Relaxed structures: MnFe2F8

Films of MnFe2F8 were cut with (110) or (101) faces. Each has the bulk's composition, and bare surfaces. Indices refer to the conventional cell of the ordered crystal (I-42m). The in-plane lattice was held at the bulk's, and all atoms relaxed.

MnFe2F8 (I-42m), spin-polarized, not the ground state, relaxed in HSE06:
{"group": "I-42m", "cell": {"a": 4.697, "c": 11.632}, "sites": [["F", "8i", 0.2048, 0.2048, 0.1919], ["F", "8i", 0.2148, 0.2148, 0.4244], ["Fe", "4e", 0, 0, 0.3195], ["Mn", "2a", 0, 0, 0]]}

The (110) surface of MnFe2F8 (I-42m), 10.0 Å film, spin-polarized, not the ground state, relaxed in HSE06:
33
Lattice="6.6994 -0.1465 0 -3.2836 5.8414 0 0 0 22.5915" pbc="T T F"
F -2.458 5.346 6.255
F -0.089 3.926 6.801
Fe -1.533 4.791 7.648
F 2.956 0.594 7.72
F 4.284 2.807 7.72
F -0.093 1.583 7.907
F 1.975 5.031 7.907
Fe 4.81 0.987 8.09
Mn 1.347 3.064 8.08
F -2.397 5.31 9.275
F -0.111 3.938 9.405
F 2.435 2.411 9.803
F 4.701 1.052 9.962
F 2.609 0.018 11.296
Fe 3.414 1.824 11.296
F 0.25 1.977 11.296
F 4.628 3.385 11.296
Fe 0.016 3.862 11.296
F 1.789 4.543 11.296
Mn -2.972 5.655 11.296
F 4.701 1.052 12.629
F 2.435 2.411 12.788
F -0.111 3.938 13.187
F -2.397 5.31 13.317
Fe 4.81 0.987 14.502
Mn 1.347 3.064 14.512
F -0.093 1.583 14.684
F 1.975 5.031 14.684
F 2.956 0.594 14.871
F 4.284 2.807 14.871
Fe -1.533 4.791 14.944
F -0.089 3.926 15.791
F -2.458 5.346 16.337

The (110) surface of MnFe2F8 (I-42m), 10.0 Å film, spin-polarized, not the ground state, relaxed in PBEsol:
33
Lattice="6.4592 0 0 -3.0412 5.6984 0 0 0 22.5915" pbc="T T F"
F -2.273 5.237 6.293
F 0.171 3.772 6.779
F 2.924 0.556 7.687
F 4.304 2.858 7.687
Fe -1.424 4.728 7.761
F 0.19 1.598 7.998
F 2.098 4.778 7.998
Fe 4.735 1.034 8.127
Mn 1.273 3.111 8.078
F -0.139 3.958 9.328
F -2.327 5.27 9.363
F 2.306 2.491 9.49
F 4.629 1.098 10.006
F 2.427 0.169 11.296
F 0.4 2.027 11.296
Fe 3.197 1.957 11.296
F 4.411 3.478 11.296
Fe -0.045 3.901 11.296
F 1.818 4.391 11.296
Mn -2.995 5.67 11.296
F 4.629 1.098 12.585
F 2.306 2.491 13.101
F -2.327 5.27 13.229
F -0.139 3.958 13.264
Fe 4.735 1.034 14.465
Mn 1.273 3.111 14.514
F 0.19 1.598 14.593
F 2.098 4.778 14.593
Fe -1.424 4.728 14.83
F 2.924 0.556 14.905
F 4.304 2.858 14.905
F 0.171 3.772 15.813
F -2.273 5.237 16.298

The (110) surface of MnFe2F8 (I-42m), 10.0 Å film, spin-polarized, not the ground state, relaxed in r2SCAN:
33
Lattice="6.6079 -0.0888 0 -3.1896 5.7878 0 0 0 22.5915" pbc="T T F"
F -2.386 5.306 6.295
F -0.036 3.896 6.806
Fe -1.467 4.755 7.704
F 2.898 0.638 7.758
F 4.22 2.842 7.758
F -0.052 1.569 7.908
F 2.01 5.006 7.908
Fe 4.762 1.019 8.111
Mn 1.386 3.044 8.064
F -2.36 5.29 9.312
F -0.094 3.931 9.381
F 2.43 2.417 9.78
F 4.706 1.052 9.99
F 2.559 0.047 11.296
Fe 3.38 1.847 11.296
F 0.294 1.992 11.296
F 4.582 3.419 11.296
Fe 0.016 3.865 11.296
F 1.799 4.502 11.296
Mn -2.955 5.647 11.296
F 4.706 1.052 12.601
F 2.43 2.417 12.812
F -0.094 3.931 13.21
F -2.36 5.29 13.28
Fe 4.762 1.019 14.481
Mn 1.386 3.044 14.528
F -0.052 1.569 14.683
F 2.01 5.006 14.683
F 2.898 0.638 14.834
F 4.22 2.842 14.834
Fe -1.467 4.755 14.888
F -0.036 3.896 15.786
F -2.386 5.306 16.296

The (101) surface of MnFe2F8 (I-42m), 8.7 Å film, spin-polarized, not the ground state, relaxed in HSE06:
22
Lattice="6.699 0.0952 0 -1.7079 4.3741 0 0 0 20.7016" pbc="T T F"
F 4.77 2.35 5.622
F 0.485 1.036 7.027
Fe 5.779 2.329 7.05
F 0.485 3.523 7.023
F 4.521 0.829 8.041
Mn 2.25 0.834 8.146
F 4.899 3.41 8.355
F 2.517 2.668 9.038
Fe 3.59 4.155 9.556
F -0.259 1.355 9.729
F 0.228 4.06 9.9
F 4.136 0.545 10.802
F 4.619 3.26 10.973
Fe -0.109 2.711 11.145
F 1.688 2.344 11.664
F 6.132 1.371 12.347
Mn 3.126 1.177 12.555
F -0.247 4.008 12.661
F 4.288 2.521 13.674
F 2.603 4.35 13.678
Fe 4.509 4.354 13.652
F 0.246 0.583 15.079
